Relaxed structures from a DFT study of Ge (Fd-3m) with Si on 1.56% of the Ge sites (6.8×10²⁰ cm⁻³); periodic array of neutral dopants, at the undoped r2SCAN lattice

They can include metastable forms, forms that only their symmetry keeps from distorting, and reference structures, such as a clean host or a free molecule. Many lattices were held, and may come from another functional.

A doped cell (63 Ge and 1 Si atoms), relaxed in r2SCAN on the undoped crystal's lattice:
64
Lattice="11.353 0 0 0 11.353 0 0 0 11.353" pbc="T T T"
Ge 0.704 0.713 0.701
Ge 6.394 0.71 0.701
Ge 9.225 3.544 0.701
Ge 3.55 3.551 0.708
Ge 0.711 6.387 0.706
Ge 6.387 6.39 0.707
Ge 3.55 9.226 0.709
Ge 9.227 9.233 0.703
Ge 4.97 2.128 2.123
Ge 10.644 2.132 2.127
Ge 2.13 4.969 2.127
Ge 7.805 4.966 2.122
Ge 4.968 7.809 2.13
Ge 10.644 7.808 2.123
Ge 2.126 10.645 2.123
Ge 7.807 10.645 2.128
Ge 3.548 0.711 3.546
Ge 9.225 0.712 3.547
Ge 0.711 3.55 3.546
Ge 6.387 3.548 3.544
Ge 3.548 6.388 3.546
Ge 9.223 6.387 3.545
Ge 0.711 9.224 3.544
Ge 6.388 9.227 3.549
Ge 2.128 2.132 4.968
Ge 7.808 2.134 4.966
Ge 4.97 4.97 4.964
Ge 10.645 4.967 4.968
Ge 2.132 7.809 4.966
Ge 7.809 7.812 4.969
Ge 4.974 10.649 4.971
Ge 10.647 10.645 4.964
Ge 0.706 0.711 6.389
Ge 6.395 0.716 6.392
Ge 9.226 3.545 6.391
Ge 3.55 3.55 6.383
Ge 0.71 6.39 6.383
Ge 6.387 6.39 6.383
Ge 3.551 9.228 6.385
Ge 9.227 9.234 6.391
Ge 4.968 2.132 7.805
Ge 10.622 2.107 7.825
Ge 2.127 4.966 7.801
Ge 7.806 4.97 7.803
Ge 4.972 7.812 7.805
Ge 10.645 7.809 7.804
Ge 2.13 10.645 7.804
Ge 7.83 10.669 7.826
Ge 3.548 0.712 9.223
Si 9.226 0.711 9.224
Ge 0.706 3.543 9.221
Ge 6.394 3.543 9.222
Ge 3.549 6.387 9.222
Ge 9.225 6.389 9.222
Ge 0.706 9.232 9.223
Ge 6.395 9.234 9.224
Ge 2.131 2.133 10.642
Ge 7.829 2.108 10.619
Ge 4.973 4.967 10.642
Ge 10.645 4.968 10.641
Ge 2.129 7.811 10.642
Ge 7.808 7.809 10.642
Ge 4.969 10.646 10.642
Ge 10.625 10.667 10.62
